Relaxed structures from a DFT study of Hf on Ba's site in BaTiO3 (R3m)

They can include metastable forms and reference structures, such as a clean host or a free molecule. Learned potentials proposed many of the starting structures, and made any amorphous part.

A periodic cell (25 Ba, 1 Hf, 78 O and 26 Ti atoms, charge +2), relaxed in r2SCAN:
130
Lattice="-2.8399 11.4772 -4.6628 -8.5196 -1.6396 -9.3255 -5.6797 6.5584 9.3255" pbc="T T T"
O -10.183 9.127 -11.78
O -9.93 4.085 -11.504
Ti -11.337 9.795 -10.272
O -11.354 8.221 -9.263
O -12.801 10.638 -9.258
O -9.971 10.616 -9.293
O -8.522 3.324 -9.233
O -9.975 5.751 -9.162
Ba -8.527 8.169 -9.24
O -7.146 10.635 -9.174
O -14.206 13.086 -9.196
Ti -8.506 1.449 -8.16
Ti -11.378 6.416 -8.084
Ti -8.407 11.51 -8.101
O -8.593 -0.007 -7.015
O -7.084 2.444 -6.854
O -10.001 2.47 -6.851
O -11.38 4.92 -6.864
Ba -8.524 4.866 -6.917
O -5.687 4.872 -6.854
O -12.795 7.399 -6.869
O -9.927 7.371 -6.85
O -7.113 7.351 -6.873
Ba -11.367 9.819 -6.896
O -8.546 9.769 -6.863
Ba -5.67 9.826 -6.895
O -12.769 12.28 -6.884
O -9.976 12.277 -6.875
Ti -5.687 3.262 -5.87
Ti -11.367 13.039 -5.856
Ti -11.365 3.184 -5.817
Ti -8.566 8.169 -5.848
Ba -8.512 1.623 -4.597
Ba -11.364 6.524 -4.571
Ba -5.691 6.518 -4.58
O -7.049 9.049 -4.555
Ba -14.198 11.451 -4.578
O -11.363 11.499 -4.552
Ba -8.566 11.45 -4.59
O -5.675 1.575 -4.504
O -9.936 4.091 -4.521
O -7.135 4.089 -4.513
O -4.243 4.104 -4.515
O -8.515 6.521 -4.516
O -12.771 9.044 -4.547
O -9.951 9.021 -4.542
O -5.21 11.434 -4.538
O -9.933 13.945 -4.513
O -12.917 13.958 -4.541
O -15.828 14.211 -4.512
O -4.153 9.068 -4.441
Hf -3.109 10.759 -4.039
Ti -8.545 4.869 -3.51
Ti -2.835 4.883 -3.528
Ti -11.387 9.74 -3.48
Ti -14.179 14.698 -3.389
Ti -5.838 9.736 -3.339
Ba -5.675 3.239 -2.266
Ba -8.596 8.138 -2.251
Ba -14.183 8.164 -2.279
O -11.384 8.268 -2.26
O -4.173 10.599 -2.326
O -7.061 10.672 -2.266
Ba -11.408 13.103 -2.28
Ba -5.688 13.072 -2.277
O -14.304 13.2 -2.261
O -4.265 0.745 -2.174
O -8.535 3.24 -2.19
O -2.858 3.215 -2.185
Ba -11.382 3.268 -2.237
O -12.803 5.742 -2.231
O -7.096 5.736 -2.167
O -4.321 5.732 -2.164
O -10.003 5.758 -2.194
O -5.707 8.198 -2.22
O -12.822 10.713 -2.205
O -9.9 10.684 -2.186
O -8.538 13.101 -2.183
O -12.876 15.586 -2.213
Ba -2.853 8.035 -2.149
Ti -2.686 1.61 -1.16
Ti -11.442 6.401 -1.102
Ti -5.727 6.432 -1.12
Ti -14.215 11.323 -1.095
Ti -8.644 11.502 -1.102
O -1.418 2.524 0.062
Ba -8.561 4.88 0.066
O -5.692 4.899 0.133
Ba -2.856 4.853 0.071
O -11.391 4.989 0.078
O -12.798 7.419 0.092
O -9.921 7.41 0.144
O -7.131 7.375 0.144
Ba -11.383 9.801 0.06
O -8.505 9.82 0.117
Ba -5.7 9.801 0.085
O -12.762 12.315 0.129
O -9.934 12.277 0.12
Ba -8.551 14.763 0.063
O -4.306 2.412 0.179
O -4.244 7.391 0.167
O -7.072 12.313 0.152
O -11.377 14.694 0.15
Ti -8.545 8.181 1.129
Ti -5.694 3.195 1.16
Ti -11.442 13.131 1.172
Ti -5.719 13.1 1.173
Ba -11.382 6.535 2.393
Ba -5.7 6.528 2.414
Ba -8.535 11.461 2.407
O -7.18 4.094 2.479
O -4.254 4.106 2.489
O -8.549 6.519 2.476
O -9.964 9.023 2.47
O -7.073 9.028 2.468
O -5.689 11.456 2.451
O -9.923 13.954 2.504
O -7.105 13.968 2.481
O -8.586 16.414 2.532
Ti -8.483 4.96 3.516
Ti -5.681 9.809 3.466
Ti -8.533 14.745 3.471
Ba -8.508 8.2 4.714
O -7.137 5.716 4.78
O -4.322 5.726 4.833
O -5.679 8.157 4.778
O -7.127 10.658 4.805
O -8.504 13.09 4.821
Ti -5.657 6.561 5.854
O -7.133 7.415 7.044

A periodic cell (11 Ba, 1 Hf, 36 O and 12 Ti atoms, charge +2), relaxed in HSE06:
60
Lattice="-5.6797 6.5584 -4.6628 2.8399 8.198 4.6628 5.6797 6.5584 -4.6628" pbc="T T T"
Ba 0.067 9.881 -7
O 2.808 9.906 -7.004
O 1.321 12.439 -6.976
O -2.89 9.797 -6.857
Ti -0.073 13.135 -6.04
Ba 2.84 11.499 -4.691
Ba 0.017 16.392 -4.654
O 2.797 6.542 -4.586
O -1.504 9.017 -4.562
O 1.312 9.028 -4.556
O 0.007 11.416 -4.587
O 4.251 13.941 -4.556
O 2.938 16.454 -4.57
O 4.095 9.076 -4.535
O -1.468 13.895 -4.531
O 1.524 14.029 -4.548
Ti 5.538 9.691 -3.647
Ti 0.083 9.895 -3.572
Ti 2.907 14.743 -3.607
Ba 0.133 13.075 -2.418
O -1.45 5.766 -2.293
Ba -2.864 8.199 -2.345
Ba 2.793 8.189 -2.315
O 1.444 10.652 -2.266
Ba 5.733 13.05 -2.341
O 1.343 5.778 -2.212
O 4.22 5.752 -2.243
O -0.026 8.146 -2.199
O 5.572 8.233 -2.165
O -4.129 10.715 -2.216
O 4.218 10.671 -2.22
O -1.412 10.771 -2.204
O 2.871 13.082 -2.237
O -1.403 15.461 -2.161
O 1.448 15.644 -2.238
O 4.361 15.593 -2.235
O -2.805 13.31 -1.999
Ti 0.014 6.577 -1.274
Ti 2.913 11.486 -1.268
Ti -2.795 11.406 -1.204
Ti 5.738 16.218 -1.166
Ti 0.205 16.453 -1.217
Hf -2.087 14.603 -0.463
Ba 2.823 4.911 0.008
Ba 0.058 9.813 0.011
Ba 2.862 14.738 -0.005
O -0.113 14.753 -0.024
O 1.086 2.042 0.09
O 0.01 4.736 0.098
O 1.439 7.357 0.148
O 2.855 9.773 0.135
O 1.352 12.32 0.072
O 4.265 12.306 0.094
O 7.023 12.308 0.139
O -1.511 12.631 0.088
Ti 2.874 8.163 1.058
Ti 5.727 13.106 1.053
Ti 0.117 13.009 1.204
Ba 2.887 11.442 2.34
O 1.467 9.059 2.56

A periodic cell (11 Ba, 1 Hf, 36 O and 12 Ti atoms, charge +1, net moment 1 μB), relaxed in HSE06:
60
Lattice="-5.6797 6.5584 -4.6628 2.8399 8.198 4.6628 5.6797 6.5584 -4.6628" pbc="T T T"
Ba 0.076 9.891 -6.972
O 2.789 9.886 -7.015
O 1.347 12.428 -7.014
Ti 0.132 13.192 -5.886
Ti 2.984 8.123 -5.724
O 2.796 6.545 -4.603
Ba 0.029 6.555 -4.639
O -1.548 8.983 -4.603
O 1.329 8.988 -4.621
O 4.083 9.045 -4.632
O -0.004 11.393 -4.607
Ba -2.795 11.474 -4.635
Ba 2.884 11.503 -4.645
O 1.393 13.921 -4.634
O 4.196 13.966 -4.594
Ba 0.037 16.403 -4.64
O 2.873 16.441 -4.592
O -1.508 13.889 -4.495
Ti 3.022 5 -3.477
Ti 0.162 9.836 -3.503
Ti 5.658 9.755 -3.504
Ti 2.989 14.809 -3.522
Ba 0.131 13.045 -2.412
Ba 0.041 3.238 -2.29
O -1.448 5.74 -2.338
O 4.194 5.718 -2.276
O 1.372 5.783 -2.254
Ba -2.799 8.191 -2.32
O -0.034 8.177 -2.257
Ba 2.872 8.205 -2.295
O 1.386 10.587 -2.332
O -4.174 10.732 -2.263
O 4.234 10.682 -2.254
O 2.831 13.072 -2.261
Ba 5.735 13.123 -2.302
O 4.21 15.532 -2.334
O 1.38 15.623 -2.277
O 2.756 3.256 -2.212
O -1.467 10.786 -2.193
O 5.589 8.191 -2.117
O -1.457 15.458 -2.145
O -2.844 13.319 -1.963
Ti 0.067 6.483 -1.202
Ti -2.822 11.432 -1.193
Ti 2.995 11.553 -1.17
Ti 0.176 16.458 -1.213
Hf -2.078 14.601 -0.414
O -0.108 14.707 -0.052
O 0 4.937 -0.034
Ba 0.057 9.802 -0.004
O 1.343 12.278 0.048
O 4.173 12.268 0.023
O 1.108 2.013 0.102
O 1.425 7.366 0.122
O 2.856 9.772 0.126
O 7.001 12.293 0.14
O -1.533 12.602 0.087
Ti 2.857 8.182 1.075
Ti 0.124 13.003 1.214
O 1.398 9.069 2.486

A periodic cell (11 Ba, 1 Hf, 36 O and 12 Ti atoms, charge +2), relaxed in DD-RSH-CAM:
60
Lattice="-5.6797 6.5584 -4.6628 2.8399 8.198 4.6628 5.6797 6.5584 -4.6628" pbc="T T T"
Ba 0.084 9.891 -7.008
O 1.292 12.456 -6.978
O -2.886 9.796 -6.861
Ti -0.107 13.133 -6.047
Ba 2.824 11.502 -4.701
Ba 0.028 16.393 -4.664
O 2.787 6.54 -4.594
O -1.51 9.023 -4.571
O 1.284 9.03 -4.553
O -0.002 11.417 -4.592
O 4.268 13.935 -4.563
O 2.967 16.452 -4.566
O 4.053 9.066 -4.543
O -1.468 13.89 -4.524
O 1.549 14.048 -4.532
Ti 5.483 9.664 -3.644
Ti 0.062 9.898 -3.582
Ti 2.935 14.767 -3.619
O -2.862 3.365 -2.36
Ba 0.148 13.072 -2.433
O -1.449 5.776 -2.288
Ba -2.891 8.201 -2.349
Ba 2.766 8.181 -2.311
O 1.447 10.657 -2.265
Ba 5.737 13.035 -2.348
O 1.322 5.778 -2.202
O 4.2 5.753 -2.243
O -0.036 8.148 -2.202
O 5.541 8.23 -2.157
O -4.092 10.737 -2.185
O 4.215 10.656 -2.222
O -1.403 10.775 -2.202
O 2.884 13.064 -2.232
O -1.382 15.465 -2.153
O 4.369 15.589 -2.238
O 1.469 15.653 -2.236
O -2.781 13.316 -1.985
Ti -0.015 6.59 -1.288
Ti 2.909 11.488 -1.281
Ti -2.771 11.426 -1.197
Ti 5.745 16.2 -1.156
Ti 0.227 16.45 -1.238
Hf -2.066 14.625 -0.458
Ba 2.805 4.907 0.004
Ba 0.071 9.814 0.013
Ba 2.875 14.73 -0.006
O -0.102 14.775 -0.025
O 1.024 2.001 0.103
O 0.002 4.69 0.111
O 2.862 9.758 0.146
O 1.365 12.327 0.075
O 4.282 12.298 0.092
O 7.031 12.322 0.15
O -1.483 12.652 0.093
O 1.452 7.355 0.16
Ti 5.727 13.101 1.048
Ti 2.874 8.157 1.057
Ti 0.123 13.011 1.195
Ba 2.893 11.434 2.335
O 1.472 9.054 2.573

A periodic cell (11 Ba, 1 Hf, 36 O and 12 Ti atoms, charge +1, net moment 1 μB), relaxed in DD-RSH-CAM:
60
Lattice="-5.6797 6.5584 -4.6628 2.8399 8.198 4.6628 5.6797 6.5584 -4.6628" pbc="T T T"
Ba 0.08 9.896 -6.961
O 2.789 9.9 -7.023
O 1.339 12.434 -7.006
Ti -2.658 8.261 -5.874
Ti 0.13 13.195 -5.878
Ti 2.984 8.104 -5.725
O 1.375 13.918 -4.651
O 2.8 6.544 -4.618
Ba 0.029 6.556 -4.637
O -1.545 8.982 -4.612
O 1.328 8.989 -4.609
O 4.072 9.03 -4.647
O -0.012 11.382 -4.598
Ba -2.795 11.466 -4.646
Ba 2.876 11.508 -4.644
O 4.19 13.978 -4.583
Ba 0.036 16.394 -4.63
O 2.875 16.44 -4.58
O -1.517 13.884 -4.493
Ti 3.02 4.995 -3.483
Ti 5.65 9.746 -3.501
Ti 0.17 9.833 -3.5
Ti 2.994 14.833 -3.517
Ba 0.144 13.048 -2.423
Ba 0.048 3.23 -2.292
O -1.447 5.749 -2.334
O 4.177 5.707 -2.287
O 1.361 5.785 -2.263
Ba -2.788 8.201 -2.316
O -0.032 8.185 -2.257
Ba 2.863 8.199 -2.294
O 1.388 10.591 -2.333
O 4.227 10.685 -2.256
O 2.836 13.068 -2.256
Ba 5.734 13.114 -2.313
O 4.208 15.53 -2.337
O 1.387 15.625 -2.269
O 2.759 3.244 -2.213
O -4.166 10.742 -2.244
O -1.472 10.794 -2.182
O 5.578 8.18 -2.116
O -1.456 15.448 -2.148
O -2.84 13.315 -1.954
Ti 0.066 6.471 -1.206
Ti -2.825 11.446 -1.193
Ti 2.997 11.561 -1.18
Hf -2.056 14.609 -0.412
O -0.097 14.717 -0.051
O -0.008 4.955 -0.046
Ba 0.065 9.806 -0.013
O 4.175 12.26 0.012
O 1.114 2.004 0.102
O 1.429 7.365 0.124
O 2.858 9.759 0.127
O 1.342 12.285 0.058
O 7.001 12.293 0.146
O -1.52 12.617 0.096
Ti 2.854 8.177 1.076
Ti 0.126 13.003 1.218
O 1.388 9.066 2.476

A periodic cell (12 Ba, 36 O and 12 Ti atoms), relaxed in DD-RSH-CAM:
60
Lattice="-5.6797 6.5584 -4.6628 2.8399 8.198 4.6628 5.6797 6.5584 -4.6628" pbc="T T T"
Ba 0.033 9.851 -6.99
O -2.858 9.787 -6.916
O 2.839 9.789 -6.874
O -1.432 12.286 -6.943
O 1.368 12.325 -6.879
O 0 14.7 -6.882
O 1.461 17.224 -6.879
Ti 0.079 13.156 -5.906
Ba 0.019 6.578 -4.667
O -1.481 8.979 -4.651
Ba -2.813 11.485 -4.674
Ba 2.883 11.489 -4.671
Ba 0.029 16.411 -4.654
O -2.843 6.489 -4.559
O 2.833 6.502 -4.553
O 1.364 9.031 -4.568
O -0.018 11.422 -4.573
O 1.43 13.933 -4.589
O 4.292 9.036 -4.548
O 4.205 13.963 -4.545
O 2.842 16.341 -4.546
Ti 5.695 9.838 -3.622
Ti 2.878 14.775 -3.604
Ti 0.129 9.908 -3.528
Ba -2.796 8.2 -2.366
Ba 5.728 13.134 -2.357
Ba 2.861 8.216 -2.329
O 1.369 10.626 -2.315
Ba 0.02 13.137 -2.338
O -1.447 15.553 -2.286
O 1.383 5.75 -2.236
O -1.372 5.752 -2.218
O -0.007 8.139 -2.238
O -1.466 10.66 -2.237
O 4.212 10.681 -2.229
O -2.833 13.05 -2.22
O 2.826 13.059 -2.229
O 1.372 15.585 -2.249
O 4.278 15.584 -2.236
Ti 0.049 6.558 -1.278
Ti -2.818 11.467 -1.29
Ti 5.695 16.401 -1.284
Ti 2.98 11.551 -1.194
Ti 0.109 16.451 -1.234
Ba 0.039 9.827 -0.024
O 4.23 12.28 0.036
Ba -2.796 14.768 -0.039
O 1.361 2.476 0.102
O 0.007 4.871 0.113
O 1.45 7.385 0.093
O 4.225 7.39 0.082
O 2.831 9.789 0.079
O -1.374 12.304 0.116
O 1.38 12.303 0.1
O 7.053 12.322 0.108
Ti 0.03 13.106 1.038
Ti 2.921 8.23 1.067
Ti 5.799 13.178 1.118
Ba 2.869 11.469 2.315
O 1.36 9.044 2.444
